Relaxed structures: GaAl2P3

Hydrostatic pressure was applied to GaAl2P3. The atoms and the lattice relaxed at each pressure.

GaAl2P3 (Imm2), relaxed in r2SCAN (VASP):
{"group": "Imm2", "cell": {"a": 3.867, "b": 11.596, "c": 5.462}, "sites": [["Al", "4d", 0, 0.3334, 0.0001], ["Ga", "2a", 0, 0, 0], ["P", "2b", 0, 0.5, 0.7501], ["P", "4d", 0, 0.1667, 0.7498]]}

GaAl2P3 (Imm2), relaxed in LDA (GPAW):
{"group": "Imm2", "cell": {"a": 3.848, "b": 11.533, "c": 5.431}, "sites": [["Al", "4d", 0, 0.3333, 0.0002], ["Ga", "2a", 0, 0, 0], ["P", "2b", 0, 0.5, 0.7513], ["P", "4d", 0, 0.167, 0.7492]]}

GaAl2P3 (Imm2), relaxed in vdW-DF3-opt2 (Quantum ESPRESSO):
{"group": "Imm2", "cell": {"a": 3.879, "b": 11.63, "c": 5.477}, "sites": [["Al", "4d", 0, 0.3334, 0.9998], ["Ga", "2a", 0, 0, 0], ["P", "2b", 0, 0.5, 0.2495], ["P", "4d", 0, 0.1668, 0.2504]]}

GaAl2P3 (Imm2), at 2 GPa, relaxed in r2SCAN (VASP):
{"group": "Imm2", "cell": {"a": 3.84, "b": 11.514, "c": 5.423}, "sites": [["Al", "4d", 0, 0.3334, 0.0001], ["Ga", "2a", 0, 0, 0.0002], ["P", "2b", 0, 0.5, 0.75], ["P", "4d", 0, 0.1666, 0.7498]]}

GaAl2P3 (Imm2), at 2 GPa, relaxed in PBEsol (VASP):
{"group": "Imm2", "cell": {"a": 3.836, "b": 11.5, "c": 5.416}, "sites": [["Al", "4d", 0, 0.3334, 0], ["Ga", "2a", 0, 0, 0.9997], ["P", "2b", 0, 0.5, 0.2511], ["P", "4d", 0, 0.1662, 0.2496]]}

GaAl2P3 (Imm2), at 2 GPa, relaxed in LDA (GPAW):
{"group": "Imm2", "cell": {"a": 3.821, "b": 11.453, "c": 5.393}, "sites": [["Al", "4d", 0, 0.3333, 0.0002], ["Ga", "2a", 0, 0, 0.0001], ["P", "2b", 0, 0.5, 0.7514], ["P", "4d", 0, 0.167, 0.7491]]}

GaAl2P3 (Imm2), at 2 GPa, relaxed in vdW-DF3-opt2 (Quantum ESPRESSO):
{"group": "Imm2", "cell": {"a": 3.85, "b": 11.541, "c": 5.435}, "sites": [["Al", "4d", 0, 0.3334, 0.9999], ["Ga", "2a", 0, 0, 0.9999], ["P", "2b", 0, 0.5, 0.2497], ["P", "4d", 0, 0.1667, 0.2503]]}

GaAl2P3 (Imm2), at 4 GPa, relaxed in r2SCAN (VASP):
{"group": "Imm2", "cell": {"a": 3.815, "b": 11.44, "c": 5.387}, "sites": [["Al", "4d", 0, 0.3334, 0.0001], ["Ga", "2a", 0, 0, 0.0001], ["P", "2b", 0, 0.5, 0.7499], ["P", "4d", 0, 0.1666, 0.7499]]}

GaAl2P3 (Imm2), at 4 GPa, relaxed in PBEsol (VASP):
{"group": "Imm2", "cell": {"a": 3.81, "b": 11.422, "c": 5.379}, "sites": [["Al", "4d", 0, 0.3334, 0], ["Ga", "2a", 0, 0, 0.0004], ["P", "2b", 0, 0.5, 0.7489], ["P", "4d", 0, 0.1662, 0.7504]]}

GaAl2P3 (Imm2), at 4 GPa, relaxed in LDA (GPAW):
{"group": "Imm2", "cell": {"a": 3.797, "b": 11.38, "c": 5.358}, "sites": [["Al", "4d", 0, 0.3332, 0.0001], ["Ga", "2a", 0, 0, 0.0001], ["P", "2b", 0, 0.5, 0.7515], ["P", "4d", 0, 0.1671, 0.749]]}

GaAl2P3 (Imm2), at 4 GPa, relaxed in vdW-DF3-opt2 (Quantum ESPRESSO):
{"group": "Imm2", "cell": {"a": 3.823, "b": 11.461, "c": 5.397}, "sites": [["Al", "4d", 0, 0.3334, 0.0001], ["Ga", "2a", 0, 0, 0.0002], ["P", "2b", 0, 0.5, 0.7502], ["P", "4d", 0, 0.1667, 0.7497]]}

GaAl2P3 (Imm2), at 8 GPa, relaxed in r2SCAN (VASP):
{"group": "Imm2", "cell": {"a": 3.771, "b": 11.307, "c": 5.325}, "sites": [["Al", "4d", 0, 0.3334, 0.0001], ["Ga", "2a", 0, 0, 0.0002], ["P", "2b", 0, 0.5, 0.7498], ["P", "4d", 0, 0.1665, 0.75]]}

GaAl2P3 (Imm2), at 8 GPa, relaxed in PBEsol (VASP):
{"group": "Imm2", "cell": {"a": 3.765, "b": 11.286, "c": 5.314}, "sites": [["Al", "4d", 0, 0.3334, 0.9999], ["Ga", "2a", 0, 0, 0.0006], ["P", "2b", 0, 0.5, 0.7488], ["P", "4d", 0, 0.1661, 0.7504]]}

GaAl2P3 (Imm2), at 8 GPa, relaxed in LDA (GPAW):
{"group": "Imm2", "cell": {"a": 3.754, "b": 11.249, "c": 5.296}, "sites": [["Al", "4d", 0, 0.3332, 0.0001], ["Ga", "2a", 0, 0, 0.0002], ["P", "2b", 0, 0.5, 0.7517], ["P", "4d", 0, 0.1671, 0.7489]]}

GaAl2P3 (Imm2), at 8 GPa, relaxed in vdW-DF3-opt2 (Quantum ESPRESSO):
{"group": "Imm2", "cell": {"a": 3.777, "b": 11.321, "c": 5.33}, "sites": [["Al", "4d", 0, 0.3333, 0.0001], ["Ga", "2a", 0, 0, 0.0003], ["P", "2b", 0, 0.5, 0.75], ["P", "4d", 0, 0.1666, 0.7498]]}
